Computed properties of Sc2In3Al3N8 (Cmm2)

The starting structure is that of GaAl3N4 (P-43m), with Ga replaced by Sc and half of the Al replaced by In in one ordered arrangement.

How was it computed?
The geometry is from PBE (VASP, 520 eV cutoff) under symmetry constraints. Single-point runs followed with the hybrid HSE06 (VASP). Values from the machine-learned potential PET-OMAD-S follow a separate relaxation.

Computing times, on virtual CPUs of a shared server
Method | k-points | One run
PBE (VASP) | 6×6×3 | not given
SCAN (GPAW) | 6×6×3 | 27 min on 8 CPUs
HSE06 (VASP) | 3×3×2 | not given
PET-OMAD-S | n/a | under 1 s on 1 CPU
One run is the wall time to compute the 16-atom cell from scratch, at fixed geometry with those k-points, plus any analysis of its bands, orbitals and charges, which differs between methods.

What does the calculation predict?
Property | PBE | HSE06 | PET-OMAD-S
Band gap (eV) | 1.55 | 2.63 | n/a
Formation energy (eV/atom) | −0.818 | n/a | −0.931
Volume per atom (Å³) | 13.50 | n/a | 13.15
Mean static permittivity | 11.7 | n/a | n/a
Bulk modulus (GPa) | 149 | n/a | 156

In PBE the gap is direct; the valence edge is mainly N p; the conduction edge is mainly N s and In s. Local-orbital LDA in the program SIESTA disagrees on the formation energy, giving −1.313 eV/atom.

What is known of its stability?
At 0 K, PBE finds no imaginary vibration at the zone centre.

Where are the atoms?
The crystal is orthorhombic (Cmm2). Its primitive cell in extended XYZ format, in Å:
16
Lattice="-3.3735 0 3.3802 -3.3735 0 -3.3802 0 -9.4727 0" pbc="T T T"
N -1.614 -6.231 0
N -5.132 -6.231 0
N -3.373 -8.191 -1.587
N -3.373 -8.191 1.587
N -1.794 -0.91 0
N -4.953 -0.91 0
N -3.373 -3.619 -1.736
N -3.373 -3.619 1.736
Al -1.687 -7.208 1.69
Al -1.687 -7.208 -1.69
Al -3.373 -9.286 0
Sc 0 -9.299 0
Sc 0 -4.888 0
In -1.687 -2.263 1.69
In -1.687 -2.263 -1.69
In -3.373 -4.936 0